Relaxed structures: Mo4SSe7

In Mo4SSe7, every Mo atom was replaced by Ti, Sn or W. Each began in the structure of Mo4SSe7, and the atoms and the lattice relaxed within its symmetry.

Sn4SSe7 (Pm), unstable to distortion according to a learned potential, relaxed in PBE+D3(BJ):
{"group": "Pm", "cell": {"a": 6.734, "b": 4.214, "c": 11.193, "beta": 90.39}, "sites": [["S", "1b", 0.5748, 0.5, 0.9061], ["Se", "1a", 0.091, 0, 0.6007], ["Se", "1a", 0.0913, 0, 0.9041], ["Se", "1a", 0.91, 0, 0.0968], ["Se", "1a", 0.9112, 0, 0.4023], ["Se", "1b", 0.4042, 0.5, 0.3977], ["Se", "1b", 0.4187, 0.5, 0.0863], ["Se", "1b", 0.5975, 0.5, 0.6021], ["Sn", "1a", 0.2421, 0, 0.2509], ["Sn", "1a", 0.7537, 0, 0.7524], ["Sn", "1b", 0.2638, 0.5, 0.7515], ["Sn", "1b", 0.742, 0.5, 0.2492]]}

Sn4SSe7 (Pm), held on the lattice of Mo4SSe7, relaxed in PBE+D3(BJ):
{"group": "Pm", "cell": {"a": 5.646, "b": 3.261, "c": 12.672, "beta": 90.01}, "sites": [["S", "1b", 0.7102, 0.5, 0.8955], ["Se", "1a", 0.1529, 0, 0.5619], ["Se", "1a", 0.2538, 0, 0.9217], ["Se", "1a", 0.7599, 0, 0.4005], ["Se", "1a", 0.7844, 0, 0.093], ["Se", "1b", 0.2476, 0.5, 0.0736], ["Se", "1b", 0.3462, 0.5, 0.4427], ["Se", "1b", 0.7452, 0.5, 0.6027], ["Sn", "1a", 0.114, 0, 0.2568], ["Sn", "1a", 0.9012, 0, 0.7752], ["Sn", "1b", 0.3874, 0.5, 0.7441], ["Sn", "1b", 0.597, 0.5, 0.2323]]}
